Relaxed structures: SnSiGe2

The amount of Ga in SnSiGe2 was varied, by putting it in place of one Si atom in cells of 32 and 16 atoms. In each cell the atoms and the lattice relaxed.

Ga substituting for Si in SnSiGe2 (P-4m2), 12.5% Ga, relaxed in PBE (GPAW):
{"group": "I-42m", "cell": {"a": 11.785, "c": 11.903}, "sites": [["Ga", "2b", 0, 0, 0.5], ["Ge", "8i", 0.1235, 0.1235, 0.1144], ["Ge", "8i", 0.1277, 0.1277, 0.613], ["Ge", "16j", 0.1246, 0.3747, 0.3878], ["Si", "2a", 0, 0, 0], ["Si", "4c", 0, 0.5, 0], ["Si", "8i", 0.2482, 0.2482, 0.0021], ["Sn", "16j", 0.0019, 0.2505, 0.7498]]}

Ga substituting for Si in SnSiGe2 (P-4m2), 25% Ga, relaxed in PBE (GPAW):
{"group": "I-4m2", "cell": {"a": 8.353, "c": 11.919}, "sites": [["Ga", "2c", 0, 0.5, 0.25], ["Ge", "8i", 0, 0.2474, 0.1384], ["Ge", "8i", 0, 0.25, 0.6359], ["Si", "2d", 0, 0.5, 0.75], ["Si", "4e", 0, 0, 0.2489], ["Sn", "8g", 0.2467, 0.2467, 0]]}
